Ti4GaAl3 (Cmmm)

The starting structure is that of TiAl (P4/mmm), with 1/4 of the Al replaced by Ga in one ordered arrangement.

We optimised the atoms and lattice with plane-wave r2SCAN in VASP, keeping the symmetry. We then ran revTPSS (VASP) on the result. For comparison we relaxed it with PBEsol (VASP) and the machine-learned potential PET-OMAD-S.

Computing times, on virtual CPUs of a shared server
Method | k-points | One run
r2SCAN (VASP) | 7×7×9 | 4.7 min on 2 CPUs
PBEsol (VASP) | 7×7×9 | 2.5 min on 1 CPU
revTPSS (VASP) | 7×7×9 | 7.9 min on 2 CPUs
PET-OMAD-S | n/a | under 1 s on 1 CPU
One run is the wall time to compute the 8-atom cell from scratch, at fixed geometry with those k-points, plus any analysis of its bands, orbitals and charges, which differs between methods.

The density of states is a broadened average over interpolated bands, and can be 20% or more from the value at the Fermi level itself.

The crystal is orthorhombic (Cmmm). Its primitive cell in JSON:
{"lattice_angstrom": [[2.8037, -5.6127, 0.0], [2.8037, 5.6127, 0.0], [0.0, 0.0, 4.0386]], "species": ["Al", "Al", "Al", "Ti", "Ti", "Ti", "Ti", "Ga"], "fractional": [[0.2505, 0.7495, 0.0], [0.5, 0.5, 0.0], [0.7495, 0.2505, 0.0], [0.8748, 0.6253, 0.5], [0.1252, 0.3747, 0.5], [0.3747, 0.1252, 0.5], [0.6253, 0.8748, 0.5], [0.0, 0.0, 0.0]]}

At 0 K, PET-OMAD-S finds no imaginary vibration in a supercell of 64 atoms.

Property | Method and value
Formation energy (eV/atom) | r2SCAN gives −0.475, PBEsol gives −0.443, PET-OMAD-S gives −0.438
Volume per atom (Å³) | r2SCAN gives 15.89, PBEsol gives 15.58, PET-OMAD-S gives 15.58
Bulk modulus (GPa) | PET-OMAD-S gives 111
Density of states at E_F (states/eV per atom) | r2SCAN gives 0.75, PBEsol gives 0.86, revTPSS gives 0.84

It has no band gap in r2SCAN, and the states at the Fermi level are mainly Ti d.